Relaxed structures: TaPt6Al

One point defect at a time was put into TaPt6Al: Al vacancy; Al-on-Pt antisite (next to 8 Pt and 4 Ta). The perfect cell has 32 atoms. Its lattice was held, and the atoms relaxed.

TaPt6Al (P4/mmm), relaxed in rVV10 (our DFT code):
{"group": "P4/mmm", "cell": {"a": 4.006, "c": 7.963}, "sites": [["Al", "1b", 0, 0, 0.5], ["Pt", "1c", 0.5, 0.5, 0], ["Pt", "1d", 0.5, 0.5, 0.5], ["Pt", "4i", 0, 0.5, 0.248], ["Ta", "1a", 0, 0, 0]]}

A neutral Al vacancy in TaPt6Al (P4/mmm), 32-atom cell, relaxed in r2SCAN (our DFT code):
{"group": "I4/mmm", "cell": {"a": 7.885, "c": 15.664}, "sites": [["Al", "2b", 0, 0, 0.5], ["Al", "4c", 0, 0.5, 0], ["Pt", "8f", 0.25, 0.25, 0.25], ["Pt", "8h", 0.2474, 0.2474, 0.5], ["Pt", "16n", 0, 0.2495, 0.3736], ["Pt", "16n", 0, 0.25, 0.1245], ["Ta", "4d", 0, 0.5, 0.25], ["Ta", "4e", 0, 0, 0.2463]]}

A neutral Al vacancy in TaPt6Al (P4/mmm), 32-atom cell, relaxed in PBEsol (VASP):
{"group": "I4/mmm", "cell": {"a": 7.848, "c": 15.605}, "sites": [["Al", "2b", 0, 0, 0.5], ["Al", "4c", 0, 0.5, 0], ["Pt", "8f", 0.25, 0.25, 0.25], ["Pt", "8h", 0.2482, 0.2482, 0.5], ["Pt", "16n", 0, 0.2496, 0.3738], ["Pt", "16n", 0, 0.2497, 0.1245], ["Ta", "4d", 0, 0.5, 0.25], ["Ta", "4e", 0, 0, 0.2467]]}

A neutral Al vacancy in TaPt6Al (P4/mmm), 32-atom cell, relaxed in rVV10 (our DFT code):
{"group": "I4/mmm", "cell": {"a": 8.011, "c": 15.926}, "sites": [["Al", "2b", 0, 0, 0.5], ["Al", "4c", 0, 0.5, 0], ["Pt", "8f", 0.25, 0.25, 0.25], ["Pt", "8h", 0.2477, 0.2477, 0.5], ["Pt", "16n", 0, 0.2495, 0.3735], ["Pt", "16n", 0, 0.2498, 0.1245], ["Ta", "4d", 0, 0.5, 0.25], ["Ta", "4e", 0, 0, 0.2464]]}

A neutral Al-on-Pt antisite (next to 8 Pt and 4 Ta) in TaPt6Al (P4/mmm), 32-atom cell, relaxed in r2SCAN (our DFT code):
{"group": "I4/mmm", "cell": {"a": 7.885, "c": 15.664}, "sites": [["Al", "2b", 0, 0, 0.5], ["Al", "8f", 0.25, 0.25, 0.25], ["Pt", "2a", 0, 0, 0], ["Pt", "4c", 0, 0.5, 0], ["Pt", "4d", 0, 0.5, 0.25], ["Pt", "4e", 0, 0, 0.2522], ["Pt", "16n", 0, 0.2478, 0.381], ["Pt", "16n", 0, 0.2509, 0.1261], ["Ta", "8h", 0.2435, 0.2435, 0]]}

A neutral Al-on-Pt antisite (next to 8 Pt and 4 Ta) in TaPt6Al (P4/mmm), 32-atom cell, relaxed in PBEsol (VASP):
{"group": "I4/mmm", "cell": {"a": 7.848, "c": 15.605}, "sites": [["Al", "2b", 0, 0, 0.5], ["Al", "8f", 0.25, 0.25, 0.25], ["Pt", "2a", 0, 0, 0], ["Pt", "4c", 0, 0.5, 0], ["Pt", "4d", 0, 0.5, 0.25], ["Pt", "4e", 0, 0, 0.2521], ["Pt", "16n", 0, 0.2481, 0.3804], ["Pt", "16n", 0, 0.2508, 0.126], ["Ta", "8h", 0.2438, 0.2438, 0]]}

A neutral Al-on-Pt antisite (next to 8 Pt and 4 Ta) in TaPt6Al (P4/mmm), 32-atom cell, relaxed in rVV10 (our DFT code):
{"group": "I4/mmm", "cell": {"a": 8.011, "c": 15.926}, "sites": [["Al", "2a", 0, 0, 0], ["Al", "8f", 0.25, 0.25, 0.25], ["Pt", "2b", 0, 0, 0.5], ["Pt", "4c", 0, 0.5, 0], ["Pt", "4d", 0, 0.5, 0.25], ["Pt", "4e", 0, 0, 0.2477], ["Pt", "16n", 0, 0.2475, 0.1188], ["Pt", "16n", 0, 0.2508, 0.374], ["Ta", "8h", 0.2437, 0.2437, 0.5]]}
